Relaxed structures from a DFT study of C on Zn's site in ZnSe (F-43m)

They can include metastable forms and reference structures, such as a clean host or a free molecule. Learned potentials proposed many of the starting structures, and made any amorphous part.

A periodic cell (CSe64Zn63, charge -2), relaxed in r2SCAN:
128
Lattice="-11.333 0 11.333 0 11.333 11.333 -11.333 11.333 0" pbc="T T T"
Se -9.94 9.941 4.141
Se -4.247 4.232 4.223
Se -7.091 7.069 4.22
Se -12.767 12.735 4.186
Zn -2.852 2.784 5.636
Zn -5.654 5.666 5.628
Zn -8.495 8.573 5.57
Zn -11.347 11.33 5.598
Zn -11.332 16.911 5.602
Zn -11.325 5.539 5.798
Se -9.892 7.149 7.016
Se -7.056 9.92 7.047
Se -9.916 12.71 7.049
Se -7.067 4.27 7.06
Se -4.23 7.063 7.056
Se -12.755 9.918 7.054
Se -15.612 12.724 7.074
Se -12.762 15.529 7.056
Zn -8.339 5.883 8.404
Zn -5.746 2.775 8.493
Zn -11.331 8.513 8.469
Zn -5.563 8.569 8.478
Zn -14.196 11.318 8.486
Zn -8.488 11.311 8.48
Zn -11.334 14.126 8.477
Zn -5.635 14.084 8.483
Zn -14.185 16.941 8.493
Zn -8.491 16.905 8.456
Zn -11.283 19.676 8.465
Zn -11.022 2.928 8.934
Zn -9.519 0.414 9.39
Se -12.755 7.115 9.904
Se -6.953 7.183 9.926
Se -15.62 9.905 9.896
Se -9.896 9.893 9.914
Se -4.167 9.916 9.946
Se -18.541 12.749 9.918
Se -12.751 12.714 9.908
Se -7.065 12.694 9.924
Se -15.616 15.522 9.899
Se -9.916 15.519 9.911
Se -12.789 18.328 9.91
Se -9.656 4.627 9.968
C -10.939 1.521 10.389
Zn -8.355 3.055 11.332
Zn -11.308 5.762 11.345
Zn -14.196 8.513 11.315
Zn -17.078 11.342 11.272
Zn -11.328 11.307 11.333
Zn -2.794 13.997 11.306
Zn -14.175 14.138 11.327
Zn -8.492 14.12 11.335
Zn -5.637 16.889 11.323
Zn -16.916 17.031 11.342
Zn -11.339 16.962 11.331
Zn -8.488 19.639 11.252
Zn -8.457 8.505 11.35
Zn -5.625 11.296 11.359
Zn -14.042 19.861 11.415
Se -21.467 12.968 12.286
Se -12.803 4.292 12.641
Se -18.472 9.854 12.647
Se -15.617 7.073 12.716
Se -15.601 12.706 12.724
Se -9.887 7.123 12.8
Se -12.748 9.892 12.752
Se -7.049 9.889 12.79
Se -9.908 12.707 12.764
Se -4.254 12.685 12.823
Se -12.751 15.528 12.76
Se -7.074 15.513 12.772
Se -18.301 15.651 12.836
Se -9.915 18.304 12.796
Se -15.519 18.397 12.789
Se -12.657 21.191 12.834
Zn -20.038 11.321 13.823
Zn -11.427 2.84 14.017
Zn -14.194 5.663 14.117
Zn -17.046 8.505 14.117
Zn -11.314 8.52 14.212
Zn -14.167 11.327 14.157
Zn -8.485 11.303 14.207
Zn -16.955 14.121 14.207
Zn -11.33 14.127 14.187
Zn -5.68 14.087 14.207
Zn -14.152 16.946 14.212
Zn -8.515 16.917 14.193
Zn -19.82 17.003 14.206
Zn -11.407 19.712 14.201
Zn -16.966 19.782 14.206
Zn -14.152 22.488 14.168
Se -18.502 12.659 15.427
Se -12.751 7.041 15.549
Se -15.59 9.882 15.545
Se -21.271 15.488 15.494
Se -9.884 9.889 15.634
Se -12.743 12.708 15.603
Se -7.079 12.693 15.646
Se -9.915 15.513 15.637
Se -18.391 18.377 15.627
Se -15.524 15.499 15.656
Se -12.733 18.279 15.696
Se -15.604 21.191 15.662
Zn -17.007 11.339 16.926
Zn -19.829 14.088 16.916
Zn -14.149 8.48 16.969
Zn -11.286 11.338 17.049
Zn -16.971 16.943 17.021
Zn -14.17 19.76 17.025
Zn -14.065 14.134 17.114
Zn -8.506 14.096 17.069
Zn -19.747 19.843 17.091
Zn -17.083 22.528 17.112
Se -21.225 18.287 18.337
Se -12.69 9.831 18.392
Se -15.524 12.66 18.429
Se -18.403 15.465 18.374
Se -9.957 12.769 18.481
Se -15.569 18.349 18.459
Se -12.639 15.444 18.649
Se -18.53 21.291 18.575
Zn -13.999 11.281 19.849
Zn -17.061 19.822 19.777
Zn -14.145 16.934 19.862
Se -18.359 18.262 21.203
Se -15.551 15.466 21.258
Se -21.41 20.896 21.405
Se -12.777 12.174 21.79

A periodic cell (CSe64Zn63, charge -3, net moment 1 μB), relaxed in r2SCAN:
128
Lattice="-11.333 0 11.333 0 11.333 11.333 -11.333 11.333 0" pbc="T T T"
C -11.258 12.89 1.825
Zn -1.623 0.57 1.964
Zn -5.517 2.759 2.805
Zn -11.364 14.338 3.054
Se -7.102 7.096 4.246
Se -9.949 9.956 4.202
Se -4.262 4.283 4.276
Se -12.877 12.807 4.412
Zn -8.549 8.55 5.618
Zn -11.378 11.398 5.628
Zn -5.697 5.683 5.67
Zn -0.018 5.703 5.703
Zn -8.494 14.165 5.672
Zn -2.906 2.854 5.76
Se -7.093 4.251 7.091
Se -9.91 7.086 7.066
Se -4.26 7.087 7.083
Se -12.739 9.907 7.068
Se -7.094 9.92 7.063
Se -15.633 12.721 7.118
Se -9.897 12.747 7.097
Se -12.754 15.598 7.115
Zn -14.134 5.664 8.472
Zn -8.531 5.658 8.513
Zn -11.327 8.516 8.477
Zn -5.667 8.525 8.499
Zn -14.153 11.327 8.473
Zn -8.462 11.359 8.51
Zn -17.031 14.132 8.509
Zn -11.317 14.173 8.499
Zn -14.177 16.998 8.517
Se -9.925 4.238 9.933
Se -12.722 7.091 9.9
Se -7.089 7.085 9.907
Se -15.563 9.897 9.893
Se -9.893 9.925 9.91
Se -4.222 9.899 9.892
Se -18.415 12.704 9.876
Se -12.742 12.746 9.916
Se -7.018 12.73 9.942
Se -15.61 15.567 9.918
Se -9.885 15.566 9.922
Se -12.753 18.376 9.892
Zn -14.064 2.84 11.271
Zn -5.703 5.646 11.342
Zn -14.153 8.497 11.315
Zn -8.457 8.535 11.343
Zn -17.005 11.311 11.302
Zn -11.314 11.338 11.328
Zn -14.17 14.169 11.328
Zn -8.451 14.159 11.33
Zn -11.316 17.016 11.327
Zn -11.338 5.667 11.357
Zn -5.522 11.353 11.378
Zn -19.854 14.098 11.352
Zn -14.198 19.775 11.362
Se -21.095 12.254 12.219
Se -12.602 21.024 12.53
Se -15.599 7.114 12.732
Se -9.893 7.114 12.743
Se -18.383 9.851 12.702
Se -12.738 9.918 12.746
Se -15.585 12.738 12.739
Se -9.889 12.742 12.747
Se -18.452 15.558 12.75
Se -12.735 15.565 12.743
Se -9.859 18.372 12.745
Se -12.811 4.376 12.773
Se -7.021 9.926 12.751
Se -4.051 12.714 12.759
Se -7.005 15.526 12.757
Se -15.631 18.362 12.76
Zn -19.842 11.331 14.045
Zn -8.454 16.958 14.133
Zn -11.371 19.813 14.122
Zn -14.204 5.727 14.172
Zn -8.476 5.703 14.162
Zn -17.006 8.504 14.155
Zn -11.313 8.51 14.176
Zn -14.163 11.339 14.165
Zn -8.445 11.334 14.161
Zn -17.018 14.156 14.158
Zn -11.313 14.162 14.165
Zn -14.156 17 14.158
Zn -16.911 19.886 14.241
Se -18.457 12.738 15.547
Se -15.445 21.327 15.467
Se -12.756 7.118 15.598
Se -15.589 9.926 15.578
Se -9.883 9.92 15.58
Se -12.73 12.737 15.58
Se -7.018 12.734 15.568
Se -15.576 15.555 15.568
Se -9.88 15.558 15.58
Se -18.38 18.415 15.576
Se -12.74 18.381 15.594
Se -21.195 15.685 15.66
Zn -14.207 19.88 16.922
Zn -16.9 22.562 16.916
Zn -14.166 8.537 17.024
Zn -11.306 11.327 17.027
Zn -17.02 11.359 16.981
Zn -8.462 14.122 16.991
Zn -14.157 14.159 17.003
Zn -16.978 16.992 16.994
Zn -11.325 16.979 16.989
Zn -19.804 19.814 17
Se -12.739 9.916 18.426
Se -15.576 12.729 18.401
Se -9.877 12.733 18.42
Se -18.384 15.56 18.414
Se -12.719 15.558 18.406
Se -21.225 18.396 18.408
Se -15.546 18.402 18.389
Se -18.363 21.221 18.375
Zn -16.957 14.161 19.837
Zn -19.808 16.988 19.822
Zn -22.616 19.824 19.849
Zn -16.983 19.797 19.804
Zn -19.85 22.526 19.834
Zn -14.089 11.407 19.888
Zn -11.369 14.089 19.879
Se -15.549 15.595 21.223
Se -18.382 18.381 21.234
Se -21.284 21.217 21.211
Se -12.666 12.69 21.304
Zn -16.972 16.978 22.646
Zn -19.881 19.842 22.56

A periodic cell (CSe64Zn63, charge -1, net moment 1 μB), relaxed in r2SCAN with forces of up to 0.26 eV/Å left:
128
Lattice="-11.333 0 11.333 0 11.333 11.333 -11.333 11.333 0" pbc="T T T"
Zn -5.619 5.599 0.02
Zn -2.778 2.831 0.133
Zn -8.563 11.24 2.707
Zn -0.096 2.857 2.828
Zn -5.68 8.506 2.837
Zn -5.659 2.794 2.881
Zn -2.858 5.713 2.888
Se -9.948 9.917 4.21
Se -4.247 4.245 4.277
Se -7.082 7.078 4.262
Se -12.777 12.734 4.251
Zn -8.493 8.545 5.633
Zn -8.494 2.799 5.747
Zn -11.308 5.696 5.655
Zn -5.665 5.673 5.685
Zn -2.821 8.497 5.705
Zn -11.335 11.34 5.652
Zn -14.183 14.135 5.691
Zn -8.48 14.117 5.654
Zn -11.313 16.936 5.657
Se -7.083 4.273 7.113
Se -9.904 7.134 7.066
Se -4.24 7.073 7.11
Se -12.753 9.931 7.083
Se -7.059 9.922 7.088
Se -15.611 12.741 7.109
Se -9.908 12.728 7.09
Se -12.75 15.55 7.095
Zn -5.707 2.817 8.524
Zn -11.375 2.966 8.463
Zn -14.188 5.691 8.536
Zn -8.47 5.761 8.494
Zn -11.333 8.533 8.498
Zn -5.616 8.537 8.524
Zn -14.181 11.34 8.516
Zn -8.487 11.326 8.514
Zn -5.615 14.115 8.521
Zn -11.323 14.15 8.516
Zn -8.455 16.941 8.497
Zn -14.168 16.962 8.531
Zn -11.243 19.684 8.497
Zn -2.699 11.222 8.567
Zn -9.313 0.449 9.336
Se -9.895 4.368 9.894
Se -12.753 7.12 9.927
Se -7.039 7.127 9.943
Se -15.6 9.918 9.921
Se -9.903 9.917 9.942
Se -12.744 12.74 9.941
Se -7.06 12.723 9.94
Se -9.896 15.55 9.933
Se -15.597 15.552 9.941
Se -12.764 18.354 9.938
Se -4.186 9.906 9.975
Se -18.464 12.775 9.972
C -10.626 1.284 10.698
Zn -8.44 2.996 11.331
Zn -11.303 5.739 11.334
Zn -14.18 8.531 11.345
Zn -17.026 11.339 11.326
Zn -8.473 19.687 11.27
Zn -8.465 8.525 11.371
Zn -11.326 11.333 11.363
Zn -5.624 11.336 11.369
Zn -8.479 14.15 11.358
Zn -14.163 14.157 11.364
Zn -16.952 17.037 11.359
Zn -11.318 16.98 11.353
Zn -14.04 19.859 11.436
Se -21.396 12.839 12.561
Se -18.427 9.859 12.699
Se -12.656 21.351 12.69
Se -12.748 4.35 12.784
Se -15.585 7.087 12.759
Se -9.89 7.111 12.788
Se -12.74 9.911 12.78
Se -7.047 9.919 12.794
Se -15.584 12.727 12.767
Se -9.898 12.733 12.782
Se -4.216 12.723 12.812
Se -7.06 15.549 12.788
Se -18.374 15.645 12.802
Se -12.738 15.554 12.781
Se -15.541 18.417 12.783
Se -9.904 18.357 12.796
Zn -11.406 19.859 14.075
Zn -11.315 8.515 14.213
Zn -14.161 11.332 14.192
Zn -8.48 11.329 14.216
Zn -16.999 14.148 14.176
Zn -11.32 14.152 14.2
Zn -19.822 17.024 14.215
Zn -14.154 16.981 14.2
Zn -8.504 16.96 14.198
Zn -16.963 19.816 14.213
Zn -14.122 22.522 14.164
Se -18.458 12.69 15.514
Se -12.73 7.081 15.622
Se -15.573 9.898 15.602
Se -9.882 9.898 15.632
Se -12.73 12.723 15.615
Se -7.074 12.73 15.648
Se -21.238 15.519 15.553
Se -15.578 15.546 15.605
Se -9.903 15.546 15.636
Se -18.394 18.409 15.623
Se -12.738 18.418 15.583
Se -15.593 21.241 15.639
Zn -16.979 11.339 17.004
Zn -11.294 11.323 17.048
Zn -14.15 14.145 17.016
Zn -16.98 16.984 17.023
Zn -14.164 19.812 17.01
Zn -19.736 19.871 17.097
Zn -17.069 22.57 17.109
Se -12.671 9.846 18.447
Se -18.367 15.502 18.413
Se -12.785 15.648 18.395
Se -21.189 18.311 18.366
Se -15.59 18.416 18.442
Se -15.483 12.69 18.481
Se -9.967 12.774 18.497
Se -18.519 21.329 18.552
Zn -17.063 19.882 19.784
Se -18.326 18.312 21.232
Se -15.511 15.509 21.28
Se -12.519 12.804 21.445
Se -21.36 20.963 21.382

A periodic cell (CSe64Zn63, charge +1, net moment 1 μB), relaxed in r2SCAN:
128
Lattice="-11.333 0 11.333 0 11.333 11.333 -11.333 11.333 0" pbc="T T T"
Zn -2.865 2.862 0.098
C -0.337 0.328 0.339
Zn -11.218 8.524 2.791
Zn -5.679 8.508 2.828
Zn -8.526 11.221 2.789
Zn -2.871 0.097 2.872
Zn -5.715 2.872 2.873
Zn -0.095 2.861 2.863
Zn -2.873 5.715 2.873
Se -7.091 7.086 4.248
Se -4.27 4.267 4.27
Se -9.932 9.931 4.281
Se -12.779 12.778 4.303
Zn 0.001 5.647 5.647
Zn -14.135 8.496 5.646
Zn -16.98 11.33 5.648
Zn -8.497 14.136 5.644
Zn -8.511 2.829 5.68
Zn -2.871 2.872 5.713
Zn -5.681 5.682 5.681
Zn -8.49 8.49 5.675
Zn -2.828 8.509 5.679
Zn -11.355 11.354 5.705
Se -7.088 4.246 7.09
Se -9.924 7.082 7.083
Se -4.248 7.087 7.091
Se -12.755 9.911 7.089
Se -7.084 9.922 7.085
Se -15.592 12.746 7.094
Se -9.914 12.754 7.09
Se -12.746 15.591 7.095
Zn -11.219 2.789 8.526
Zn -14.135 5.642 8.496
Zn -8.491 5.677 8.489
Zn -11.334 8.505 8.507
Zn -5.676 8.49 8.492
Zn -2.792 11.218 8.526
Zn -14.171 11.334 8.509
Zn -8.507 11.334 8.507
Zn -5.645 14.135 8.497
Zn -17.008 14.162 8.509
Zn -11.334 14.172 8.51
Zn -14.162 17.009 8.51
Se -9.935 4.282 9.932
Se -12.758 7.086 9.915
Se -7.084 7.081 9.925
Se -15.586 9.905 9.906
Se -9.918 9.915 9.918
Se -4.283 9.931 9.935
Se -18.427 12.697 9.883
Se -12.747 12.744 9.914
Se -7.09 12.754 9.915
Se -15.577 15.575 9.917
Se -9.907 15.586 9.908
Se -12.7 18.426 9.889
Zn -8.516 2.802 11.208
Zn -2.791 8.524 11.219
Zn -14.172 8.51 11.333
Zn -8.507 8.506 11.334
Zn -16.995 11.327 11.328
Zn -11.336 11.335 11.338
Zn -14.16 14.157 11.331
Zn -8.511 14.171 11.334
Zn -16.989 16.992 11.327
Zn -11.33 16.992 11.33
Zn -5.646 16.979 11.331
Zn -11.359 5.705 11.358
Zn -5.706 11.355 11.357
Se -21.568 12.613 12.612
Se -12.621 21.569 12.624
Se -15.593 7.091 12.746
Se -18.43 9.882 12.7
Se -12.747 9.909 12.748
Se -15.575 12.732 12.739
Se -9.912 12.744 12.748
Se -18.453 15.518 12.713
Se -12.739 15.571 12.738
Se -7.094 15.591 12.747
Se -9.887 18.425 12.701
Se -15.517 18.455 12.713
Se -12.781 4.3 12.781
Se -9.916 7.087 12.757
Se -7.089 9.912 12.756
Se -4.304 12.778 12.782
Zn -8.498 5.644 14.135
Zn -5.646 8.496 14.135
Zn -16.994 14.144 14.143
Zn -14.144 16.996 14.143
Zn -11.333 8.51 14.174
Zn -14.159 11.327 14.16
Zn -8.508 11.334 14.173
Zn -11.331 14.157 14.16
Zn -8.511 17.008 14.162
Se -18.454 12.712 15.517
Se -21.246 15.544 15.546
Se -18.382 18.379 15.537
Se -12.713 18.454 15.518
Se -15.549 21.241 15.548
Se -12.746 7.091 15.594
Se -15.578 9.91 15.578
Se -9.904 9.904 15.588
Se -12.736 12.732 15.576
Se -7.093 12.745 15.597
Se -15.556 15.555 15.556
Se -9.916 15.573 15.578
Zn -16.991 11.324 16.99
Zn -11.328 11.324 16.997
Zn -14.144 14.143 16.994
Zn -16.974 16.972 16.973
Zn -11.326 16.991 16.989
Zn -19.797 19.797 16.961
Se -12.699 9.88 18.434
Se -9.885 12.695 18.43
Se -18.382 15.533 18.383
Se -21.206 18.364 18.365
Se -15.536 18.378 18.382
Se -18.363 21.2 18.366
Se -15.518 12.711 18.456
Se -12.713 15.514 18.455
Zn -19.798 16.962 19.798
Zn -22.526 19.824 19.83
Zn -16.959 19.796 19.799
Zn -19.824 22.524 19.825
Se -15.545 15.542 21.246
Se -18.365 18.362 21.207
Se -21.253 21.254 21.254
Se -12.615 12.61 21.573
Zn -19.828 19.825 22.528

A periodic cell (CSe27Zn26), relaxed in r2SCAN with forces of up to 0.11 eV/Å left:
54
Lattice="-8.4998 0 8.4998 0 8.4998 8.4998 -8.4998 8.4998 0" pbc="T T T"
Zn -5.717 5.712 0.037
Zn -2.82 2.814 0.093
Zn -0.084 2.809 2.82
Zn -5.663 2.866 2.807
Zn -5.712 8.452 2.778
Se -4.241 4.266 4.24
Se -7.116 7.062 4.225
Se -9.948 9.883 4.242
Zn -5.661 0.04 5.658
Zn -8.486 2.782 5.731
Zn -2.806 2.866 5.656
Zn -5.659 5.704 5.651
Zn -0.04 5.708 5.714
Zn -2.787 8.441 5.703
Zn -8.495 8.506 5.651
Zn -5.669 11.318 5.672
Se -7.074 4.272 7.07
Se -9.92 7.082 7.068
Se -4.23 7.059 7.113
Se -12.734 9.943 7.064
Se -7.09 9.905 7.09
Se -9.933 12.773 7.115
C -7.688 0.801 7.687
Zn -5.713 2.806 8.477
Zn -8.474 5.702 8.472
Zn -11.312 8.54 8.465
Zn -5.655 8.506 8.493
Zn -8.496 11.352 8.493
Zn -11.332 14.179 8.628
Se -15.754 9.784 9.695
Se -9.902 4.285 9.908
Se -12.728 7.103 9.888
Se -7.069 7.08 9.92
Se -9.917 9.93 9.916
Se -4.245 9.883 9.949
Se -12.799 12.694 9.942
Se -7.117 12.774 9.932
Se -9.887 15.619 9.883
Zn -11.338 5.69 11.332
Zn -8.469 8.537 11.308
Zn -8.633 14.177 11.33
Zn -11.326 16.874 11.322
Zn -11.352 11.321 11.356
Zn -14.192 14.138 11.351
Se -9.889 7.097 12.726
Se -7.069 9.94 12.733
Se -12.758 9.864 12.76
Se -15.624 12.72 12.768
Se -9.934 12.686 12.809
Se -12.784 15.538 12.786
Zn -11.348 14.135 14.189
Se -12.763 12.72 15.628
Se -15.665 15.789 15.66
Se -9.697 9.747 15.787

A periodic cell (CSe27Zn26, charge -2), relaxed in r2SCAN with forces of up to 0.16 eV/Å left:
54
Lattice="-8.4998 0 8.4998 0 8.4998 8.4998 -8.4998 8.4998 0" pbc="T T T"
Se -4.248 4.275 4.206
Se -7.103 7.061 4.28
Se -9.921 9.932 4.265
Zn -2.836 2.878 5.661
Zn -11.263 5.558 5.725
Zn -5.717 5.627 5.668
Zn -8.498 8.516 5.674
Zn -8.056 2.464 5.841
Zn -2.936 8.466 5.78
Se -4.337 6.944 7.142
Se -9.905 7.092 7.12
Se -7.082 9.926 7.12
Se -12.764 9.951 7.071
Se -9.936 12.807 7.081
Se -7.032 4.229 7.162
Zn -11.233 2.865 8.436
Zn -14.421 6.131 8.399
Zn -8.48 5.671 8.519
Zn -5.661 8.482 8.52
Zn -11.341 8.563 8.499
Zn -8.489 11.417 8.502
Zn -11.322 14.186 8.648
Zn -14.209 11.272 8.652
Se -7.08 12.889 9.842
Se -9.897 4.273 9.947
Se -12.789 7.204 9.93
Se -15.685 9.866 9.918
Se -4.168 9.885 9.864
Se -9.903 9.964 9.918
Se -7.069 7.06 9.96
Se -12.723 12.684 10.027
Se -9.836 15.454 10.029
Zn -5.562 11.449 11.092
Zn -11.377 5.723 11.275
Zn -8.492 8.543 11.342
Zn -11.245 16.918 11.295
Zn -14.248 8.621 11.364
Zn -16.919 11.331 11.351
Zn -14.14 14.156 11.391
Zn -11.275 11.333 11.482
Zn -8.6 14.024 11.483
Se -6.855 9.959 12.452
Se -10.029 7.162 12.687
Se -15.613 12.817 12.845
Se -12.655 15.519 12.788
Se -12.779 9.928 12.854
Se -9.775 12.496 13.028
Zn -5.592 8.56 14.018
Zn -8.611 5.809 14.13
Zn -14.144 11.415 14.256
C -8.521 9.236 15.091
Se -15.948 16.129 15.311
Se -12.792 12.847 15.694
Se -10.134 9.335 16.112

A periodic cell (CSe64Zn63, charge -3, net moment 1 μB), relaxed in r2SCAN with forces of up to 0.15 eV/Å left:
128
Lattice="-11.333 0 11.333 0 11.333 11.333 -11.333 11.333 0" pbc="T T T"
Zn -5.623 2.823 2.818
Zn -8.503 5.691 2.822
Zn -11.254 14.019 2.777
Zn -8.755 11.477 3.025
Se -4.218 4.255 4.233
Se -7.062 7.09 4.232
Se -12.79 12.734 4.286
Se -9.955 9.797 4.353
Zn -5.634 5.683 5.626
Zn -11.367 11.308 5.647
Zn -8.494 2.83 5.69
Zn -8.478 8.467 5.69
Zn -14.142 14.155 5.651
Se -7.048 4.276 7.045
Se -15.544 12.727 7.034
Se -9.919 7.075 7.076
Se -4.23 7.087 7.07
Se -12.774 9.893 7.108
Se -7.054 9.902 7.09
Se -9.918 12.738 7.064
Se -12.75 15.593 7.079
Zn -5.596 2.828 8.405
Zn -8.479 5.699 8.46
Zn -11.342 8.481 8.498
Zn -5.617 8.517 8.515
Zn -14.201 11.309 8.515
Zn -8.489 11.335 8.479
Zn -11.329 14.169 8.475
Zn -14.142 17.025 8.51
Se -9.903 4.334 9.831
Se -18.31 12.757 9.75
Se -12.754 7.067 9.922
Se -7.054 7.087 9.904
Se -15.622 9.914 9.945
Se -9.906 9.906 9.906
Se -4.207 9.913 9.922
Se -12.754 12.745 9.906
Se -7.069 12.74 9.916
Se -15.572 15.587 9.887
Se -9.917 15.583 9.912
Se -12.746 18.435 9.911
Zn -8.412 2.902 11.181
Zn -11.324 5.628 11.329
Zn -14.187 8.487 11.322
Zn -8.478 8.492 11.331
Zn -19.893 8.612 11.281
Zn -17.13 11.342 11.34
Zn -11.334 11.328 11.323
Zn -5.612 11.335 11.333
Zn -14.179 14.17 11.326
Zn -8.486 14.174 11.327
Zn -16.98 16.996 11.333
Zn -11.326 17.041 11.328
Zn -14.051 19.928 11.419
Se -21.044 12.402 11.7
Se -12.706 4.197 12.749
Se -9.908 7.077 12.741
Se -12.75 9.907 12.744
Se -7.063 9.914 12.748
Se -15.602 12.733 12.725
Se -9.91 12.745 12.746
Se -18.406 15.577 12.726
Se -12.747 15.584 12.739
Se -15.551 18.421 12.717
Se -9.912 18.434 12.748
Se -12.618 21.351 12.686
Se -15.587 7.08 12.759
Se -18.539 9.998 12.805
Se -4.208 12.743 12.752
Se -7.07 15.58 12.756
C -21.334 12.698 13.547
Zn -14.117 5.637 14.114
Zn -17.073 8.56 14.077
Zn -11.393 19.887 14.12
Zn -14.067 22.6 14.119
Zn -11.323 8.492 14.168
Zn -14.181 11.335 14.163
Zn -8.483 11.33 14.172
Zn -17.026 14.132 14.158
Zn -11.335 14.172 14.17
Zn -19.847 16.96 14.168
Zn -14.177 17.002 14.165
Zn -16.967 19.81 14.156
Se -12.75 7.075 15.572
Se -15.594 9.895 15.557
Se -9.906 9.912 15.588
Se -18.365 12.739 15.637
Se -12.747 12.741 15.582
Se -7.066 12.755 15.582
Se -21.261 15.584 15.585
Se -15.589 15.565 15.566
Se -9.902 15.581 15.581
Se -18.402 18.393 15.555
Se -12.751 18.394 15.577
Se -15.562 21.23 15.559
Zn -14.153 8.517 16.982
Zn -16.958 11.332 17.006
Zn -11.325 11.333 17.039
Zn -19.828 14.176 16.966
Zn -14.167 14.174 17.006
Zn -22.643 16.985 16.975
Zn -17.002 16.98 16.997
Zn -11.347 16.989 16.996
Zn -19.802 19.813 16.992
Zn -14.168 19.81 16.99
Zn -16.98 22.633 16.97
Se -12.757 9.907 18.411
Se -15.562 12.742 18.421
Se -9.898 12.745 18.434
Se -18.414 15.574 18.428
Se -12.725 15.555 18.422
Se -21.23 18.372 18.369
Se -15.58 18.392 18.417
Se -18.389 21.231 18.386
Zn -16.975 14.167 19.829
Zn -19.815 17.017 19.84
Zn -14.157 16.965 19.824
Zn -22.606 19.805 19.791
Zn -17.004 19.815 19.832
Zn -14.101 11.409 19.884
Zn -11.368 14.087 19.933
Zn -19.86 22.581 19.875
Se -21.314 21.2 21.172
Se -12.682 12.652 21.316
Se -15.571 15.572 21.261
Se -18.417 18.423 21.274
Zn -14.079 14.101 22.586
Zn -16.99 17.003 22.649

A periodic cell (CSe27Zn26, charge -3, net moment 1 μB), relaxed in r2SCAN with forces of up to 0.16 eV/Å left:
54
Lattice="-8.4998 0 8.4998 0 8.4998 8.4998 -8.4998 8.4998 0" pbc="T T T"
Zn -6.617 6.778 0.559
C -6.871 8.404 1.623
Zn -8.592 5.693 2.898
Zn -5.548 8.393 2.994
Se -9.866 9.85 4.213
Se -4.216 4.187 4.254
Se -7.075 6.922 4.426
Zn -5.646 5.548 5.747
Zn -8.468 8.45 5.682
Zn -11.298 11.243 5.651
Se -9.917 12.712 7.048
Se -7.106 4.155 7.071
Se -9.926 7.037 7.059
Se -4.236 7.015 7.098
Se -12.733 9.838 7.072
Se -7.068 9.908 7.093
Zn -8.522 5.604 8.47
Zn -11.332 8.423 8.534
Zn -5.638 8.484 8.499
Zn -14.188 11.249 8.513
Zn -8.453 11.403 8.508
Zn -11.281 14.165 8.567
Se -16.041 10.003 9.387
Se -9.942 4.164 9.842
Se -12.636 6.971 9.904
Se -7.079 7.024 9.89
Se -9.878 9.9 9.882
Se -4.244 9.924 9.89
Se -12.746 12.666 9.89
Se -7.116 12.886 9.901
Se -9.893 15.561 9.894
Zn -8.452 2.763 11.207
Zn -5.688 11.411 11.241
Zn -11.304 16.929 11.249
Zn -11.298 5.578 11.261
Zn -8.489 8.472 11.331
Zn -11.313 11.29 11.329
Zn -14.15 14.111 11.318
Se -9.926 7.007 12.674
Se -7.059 9.94 12.677
Se -15.566 12.634 12.676
Se -12.719 15.533 12.707
Se -12.726 9.9 12.77
Se -9.943 12.674 12.788
Zn -5.666 8.436 14.097
Zn -11.304 8.46 14.143
Zn -16.958 14.082 14.07
Zn -8.595 11.184 14.208
Zn -14.083 11.364 14.205
Zn -11.407 14.053 14.203
Se -15.727 15.652 15.301
Se -9.955 9.761 15.57
Se -12.86 12.813 15.642
Zn -11.361 11.298 16.75

A periodic cell (CSe27Zn26, charge -1, net moment 1 μB), relaxed in r2SCAN with forces of up to 0.17 eV/Å left:
54
Lattice="-8.4998 0 8.4998 0 8.4998 8.4998 -8.4998 8.4998 0" pbc="T T T"
C -7.874 7.856 0.591
Se -4.248 4.269 4.22
Se -7.076 7.084 4.237
Se -9.938 9.924 4.22
Zn -2.826 2.875 5.646
Zn -8.505 8.519 5.627
Zn -5.66 5.686 5.661
Se -7.104 4.246 7.035
Se -9.929 7.086 7.036
Se -12.746 9.92 7.032
Se -7.088 9.936 7.043
Se -4.235 7.112 7.051
Se -9.905 12.79 7.06
Zn -5.722 2.797 8.447
Zn -8.51 5.67 8.457
Zn -2.816 5.732 8.506
Zn -11.337 8.517 8.461
Zn -5.659 8.528 8.463
Zn -8.496 11.369 8.469
Se -15.642 9.776 9.814
Se -9.929 4.246 9.869
Se -12.728 7.086 9.89
Se -7.097 7.099 9.867
Se -9.922 9.937 9.877
Se -4.254 9.953 9.874
Se -12.789 12.741 9.857
Se -7.083 12.781 9.882
Se -9.878 15.645 9.903
Zn -8.515 2.792 11.244
Zn -11.309 5.688 11.306
Zn -5.692 5.67 11.282
Zn -14.169 8.515 11.297
Zn -8.504 8.525 11.302
Zn -2.858 8.505 11.274
Zn -11.357 11.368 11.296
Zn -5.674 11.364 11.29
Zn -8.517 14.207 11.298
Se -9.912 7.109 12.729
Se -12.749 9.924 12.715
Se -7.096 9.952 12.705
Se -15.614 12.738 12.688
Se -9.924 12.754 12.715
Se -12.785 15.595 12.693
Zn -5.701 8.511 14.112
Zn -14.166 11.364 14.11
Zn -11.359 14.179 14.104
Zn -8.459 5.737 14.157
Zn -11.273 8.61 14.189
Zn -8.597 11.296 14.175
Se -12.747 12.752 15.54
Se -9.826 9.85 15.638
Se -15.556 15.647 15.604
Zn -11.284 11.297 16.87
Zn -14.159 14.199 16.949
